KCaI2Br (Cmcm)

KCaI2Br was built from KCaBr3 (Cmcm) by replacing 66.7% of the Br by I in an ordered pattern.

Method
The geometry is from HSE06 (our DFT code, 420 eV cutoff) under symmetry constraints. Values from r2SCAN (our DFT code) and the machine-learned potential PET-OMat-S+D3(BJ) follow a separate relaxation.

Computing times, on virtual CPUs of a shared AMD EPYC server
Method | k-points | One run
HSE06 (our DFT code) | 6×6×3 | 37 s on 8 CPUs
r2SCAN (our DFT code) | 6×6×3 | 77 s on 1 CPU
mBEEF (VASP) | 6×6×3 | not given
SCAN (VASP) | 6×6×3 | not given
DSH (our DFT code) | 4×4×2 | 1.8 min on 2 CPUs
PET-OMat-S+D3(BJ) | n/a | under 1 s on 1 CPU
One run is the wall time to compute the 10-atom cell from scratch, at fixed geometry with those k-points, plus any analysis of its bands, orbitals and charges, which differs between methods. One run of DSH (our DFT code) leaves out the run for its permittivity.

Spin-orbit coupling is left out of the properties listed below, though the crystal holds I. The formation energy's elemental references include the Br2 molecule and the I2 molecule.

Structure
The crystal is orthorhombic (Cmcm). Its primitive cell in extended XYZ format, in Å:
10
Lattice="6.67 4.41 0 -7.996 -0.0149 0 0 0 10.9627" pbc="T T T"
K 2.66 3.2 2.741
K -3.986 1.195 8.222
Ca 0 0 0
Ca 0 0 5.481
Br -7.016 0.281 2.741
Br 5.69 4.114 8.222
I 1.323 2.797 6.104
I -2.649 1.598 4.858
I -2.649 1.598 0.623
I 1.323 2.797 10.34

K has 2 Br at 3.36 and 6 I at 3.64 to 3.77 Å; Ca has 2 Br at 2.93 and 4 I at 3.16 Å.

Stability
At 0 K, HSE06 finds no imaginary vibration at the zone centre. Its HSE06 energy of mixing from KCaBr3 and KCaI3 in the Cmcm structure is −3 meV/atom.

Properties
Property | HSE06 | r2SCAN | PET-OMat-S+D3(BJ)
Band gap (eV) | 4.86 | 4.16 | n/a
Formation energy (eV/atom) | −1.928 | −2.075 | −2.003
Volume per atom (Å³) | 38.55 | 37.83 | 36.49
Bulk modulus (GPa) | n/a | n/a | 19
Harmonic-mean electron mass (m_e) | n/a | 0.648 | n/a
Harmonic-mean hole mass (m_e) | n/a | 1.09 | n/a

In HSE06 the gap is indirect. The hybrid DSH in our DFT code disagrees on the band gap, giving 6.34 eV.